Computed properties of PbSiBiSb (R3m)

This crystal was derived from PbSiAsSb (R3m; itself made from GaAs by substitution) by replacing As by Bi.

The geometry is from rev-vdW-DF2 (VASP, 450 eV cutoff) under symmetry constraints. Single-point runs followed with LAK (VASP).

Computing times, on virtual CPUs of a shared server
Method | k-points | One run
rev-vdW-DF2 (VASP) | 10×10×10 | 2.6 min on 1 CPU
LAK (VASP) | 10×10×10 | 7.2 min on 2 CPUs
One run is the wall time to compute the 4-atom cell from scratch, at fixed geometry with those k-points, plus any analysis of its bands, orbitals and charges, which differs between methods.

An atom moved by 1.1 Å as the cell relaxed, so its bonds may not be those that it was built with. A machine-learned potential finds that this structure, once disturbed, distorts and gains at least 24 meV per atom. The density of states is a broadened average over interpolated bands, and can be 20% or more from the value at the Fermi level itself. The Fermi velocity is from interpolated bands, which at times puts it 10 to 20% too low.

The crystal is trigonal (R3m). Its primitive cell in extended XYZ format, in Å:
4
Lattice="-3.7818 0 0 1.8909 -3.2751 0 1.8909 1.0917 10.1537" pbc="T T T"
Si 0 -2.183 10.015
Bi 0 -2.183 7.278
Sb -1.891 -1.092 1.203
Pb -1.891 -1.092 4.35

At 0 K, local-orbital LDA in the program SIESTA finds no imaginary vibration at the zone centre. In rev-vdW-DF2 it is unstable against its elements.

Method | Formation energy (eV/atom) | Volume per atom (Å³) | Density of states at E_F (states/eV per atom) | Mean Fermi velocity (10⁵ m/s)
rev-vdW-DF2 | 0.235 | 31.44 | 0.35 | 9.3
LAK | n/a | n/a | 0.32 | 10.1

It has no band gap in rev-vdW-DF2, and the states at the Fermi level are mainly Bi p and Pb p.